Relaxed structures: Al2B5N7

The amount of P in Al2B5N7 was varied, by putting it in place of one N atom (site 1 of 4) in cells of 56, 28 and 14 atoms. In each cell the atoms and the lattice relaxed.

Al2B5N7 (C2), relaxed in PBEsol (our DFT code):
{"group": "C2", "cell": {"a": 8.618, "b": 3.836, "c": 6.028, "beta": 97.41}, "sites": [["Al", "4c", 0.2135, 0.9284, 0.1574], ["B", "2a", 0, 0.4098, 0], ["B", "4c", 0.0683, 0.9308, 0.7041], ["B", "4c", 0.1392, 0.4394, 0.4317], ["N", "2b", 0, 0.1797, 0.5], ["N", "4c", 0.0576, 0.644, 0.2231], ["N", "4c", 0.1244, 0.1657, 0.9123], ["N", "4c", 0.207, 0.7219, 0.6171]]}

Al2B5N7 (C2), relaxed in r2SCAN+rVV10 (our DFT code):
{"group": "C2", "cell": {"a": 8.615, "b": 3.836, "c": 6.029, "beta": 97.49}, "sites": [["Al", "4c", 0.2135, 0.9282, 0.1568], ["B", "2a", 0, 0.4092, 0], ["B", "4c", 0.0686, 0.931, 0.7042], ["B", "4c", 0.1392, 0.4398, 0.4314], ["N", "2b", 0, 0.1796, 0.5], ["N", "4c", 0.0584, 0.6453, 0.223], ["N", "4c", 0.1251, 0.1662, 0.913], ["N", "4c", 0.2073, 0.7201, 0.6183]]}

Al2B5N7 (C2), relaxed in LDA (CP2K):
{"group": "C2", "cell": {"a": 8.549, "b": 3.805, "c": 5.984, "beta": 97.47}, "sites": [["Al", "4c", 0.2135, 0.9283, 0.1563], ["B", "2a", 0, 0.4113, 0], ["B", "4c", 0.0683, 0.9304, 0.7045], ["B", "4c", 0.1394, 0.4387, 0.4318], ["N", "2b", 0, 0.1796, 0.5], ["N", "4c", 0.0582, 0.6457, 0.2229], ["N", "4c", 0.1249, 0.1667, 0.9129], ["N", "4c", 0.2074, 0.7198, 0.6182]]}

P substituting for N (site 1 of 4) in Al2B5N7 (C2), 14.3% P, relaxed in HSE06 (our DFT code):
14
Lattice="0 -3.9853 0 4.4414 1.9927 0.0321 -0.8435 0 6.1474" pbc="T T T"
B 0 -2.405 0
N 3.243 -1.34 0.494
Al 1.782 -0.299 0.989
N 0.351 -1.429 1.283
B 3.599 1.602 1.658
N 2.266 0.919 2.328
B 1.016 -2.105 2.625
P -0.422 -3.253 3.074
B 2.582 -0.112 3.554
N 1.332 -1.073 3.851
B -0.001 -0.39 4.521
N 3.247 0.564 4.897
Al 1.816 -2.292 5.191
N 0.355 -3.333 5.686

P substituting for N (site 1 of 4) in Al2B5N7 (C2), 14.3% P, relaxed in PBEsol (our DFT code):
14
Lattice="0 -3.9959 0 4.4494 1.998 0.0334 -0.8432 0 6.1529" pbc="T T T"
B 0 -2.413 0
N 3.251 -1.346 0.495
Al 1.788 -0.301 0.997
N 0.348 -1.438 1.283
B 3.607 1.605 1.658
N 2.273 0.929 2.336
B 1.02 -2.107 2.629
P -0.422 -3.261 3.076
B 2.587 -0.109 3.558
N 1.333 -1.069 3.85
B -0.001 -0.393 4.528
N 3.258 0.56 4.903
Al 1.819 -2.299 5.19
N 0.355 -3.344 5.691

P substituting for N (site 1 of 4) in Al2B5N7 (C2), 14.3% P, relaxed in r2SCAN (our DFT code):
14
Lattice="0 -3.9974 0 4.4581 1.9987 0.031 -0.8484 0 6.1748" pbc="T T T"
B 0 -2.411 0
N 3.252 -1.341 0.493
Al 1.789 -0.3 0.988
N 0.355 -1.427 1.288
B 3.611 1.612 1.667
N 2.27 0.915 2.333
B 1.017 -2.118 2.636
P -0.424 -3.263 3.087
B 2.593 -0.119 3.57
N 1.339 -1.084 3.873
B -0.001 -0.387 4.538
N 3.255 0.571 4.918
Al 1.821 -2.299 5.218
N 0.358 -3.339 5.713

P substituting for N (site 1 of 4) in Al2B5N7 (C2), 14.3% P, relaxed in r2SCAN+rVV10 (our DFT code):
14
Lattice="0 -3.9939 0 4.4537 1.997 0.0313 -0.847 0 6.167" pbc="T T T"
B 0 -2.409 0
N 3.249 -1.34 0.492
Al 1.787 -0.3 0.988
N 0.354 -1.427 1.286
B 3.608 1.61 1.665
N 2.269 0.915 2.331
B 1.016 -2.115 2.633
P -0.424 -3.26 3.084
B 2.59 -0.118 3.565
N 1.338 -1.082 3.868
B -0.001 -0.387 4.534
N 3.253 0.57 4.913
Al 1.819 -2.297 5.21
N 0.358 -3.337 5.706

P substituting for N (site 1 of 4) in Al2B5N7 (C2), 14.3% P, relaxed in LDA (CP2K):
14
Lattice="0 -3.9624 0 4.4171 1.9812 0.0314 -0.8395 0 6.1115" pbc="T T T"
B 0 -2.386 0
N 3.224 -1.33 0.491
Al 1.773 -0.297 0.979
N 0.35 -1.419 1.276
B 3.577 1.592 1.648
N 2.254 0.911 2.314
B 1.01 -2.094 2.609
P -0.42 -3.236 3.056
B 2.567 -0.113 3.534
N 1.324 -1.07 3.829
B 0.001 -0.389 4.495
N 3.228 0.562 4.867
Al 1.805 -2.278 5.163
N 0.354 -3.312 5.652
